Computed properties of MnNiGa2 (P4/mmm)

MnNiGa2 was modelled from MnPdGa2 (P4/mmm) by replacing Pd by Ni.

Structure relaxed by PBEsol in the program VASP. Also run on that structure: MS-B86bl (VASP). Relaxed separately: the machine-learned potential MACE-MPA-0.

Computing times, on virtual CPUs of a shared Intel Xeon server
Method | k-points | One run
PBEsol (VASP) | 13×13×5 | not given
MS-B86bl (VASP) | 13×13×5 | not given
MS2 (GPAW) | 13×13×5 | 3 min on 6 CPUs
MACE-MPA-0 | n/a | under 1 s on 1 CPU
PBEsol+DMFT (w2dynamics) | 22×22×10 | not given
One run is the wall time to compute the 4-atom cell from scratch, at fixed geometry with those k-points, plus any analysis of its bands, orbitals and charges, which differs between methods. DMFT's k-points and times are for primitive cells, which can have fewer atoms, and one run covers its bands and all the iterations of its loop.

The formation energy's elemental references include antiferromagnetic fcc Mn. The anisotropy is the energy with the spins across an axis, as a mean over such directions, less that with them along it. Here that axis is the crystal's main axis of symmetry. It is the spin-orbit part alone, with no dipolar or shape energy, for a perfectly ordered crystal at 0 K, from the magnetic force theorem on a finer k-mesh than the one listed (in the first method, 24×24×10). In tests on 17 metals, PBEsol gave the measured sign for 16, but came within a factor of two for only 10. MS-B86bl is a meta-GGA “made simple”, meant for molecules on metals. Bulk MnNiGa2 was computed with parallel spins. At its relaxed geometry under PBEsol, the lower of two antiparallel starts ends within 15 meV per magnetic atom, so the true order is left open.

Tetragonal, P4/mmm (No. 123), with a = 2.714 Å, c = 6.655 Å
Mn 1a (0, 0, 0)
Ga 2h (1/2, 1/2, 0.259)
Ni 1b (0, 0, 1/2)

Formation energy (eV/atom): PBEsol gives −0.292, MACE-MPA-0 gives −0.257
Spin moment per atom (μB): PBEsol gives 0.52, MS-B86bl gives 0.57
Volume per atom (Å³): PBEsol gives 12.25, MACE-MPA-0 gives 13.15
Magnetocrystalline anisotropy (positive for an easy axis), in meV/atom: PBEsol gives 0.107
Magnetocrystalline anisotropy per volume (positive for an easy axis), in MJ/m³: PBEsol gives 1.41

It has no band gap in PBEsol, and the states at the Fermi level are mainly Mn d and Ni d. Dynamical mean-field theory (PBEsol+DMFT in w2dynamics; U = 6 eV and J = 0.76 eV on Mn d; U = 8.5 eV and J = 0.93 eV on Ni d) describes the paramagnet at 600 K. Such results depend on U and J. The paramagnet is a bad metal, in which d electrons of Mn scatter too strongly to form quasiparticles, so it has no mass enhancement. It has unscreened d moments of up to 2.4 μB.

At 0 K, PBEsol finds no imaginary vibration at the zone centre.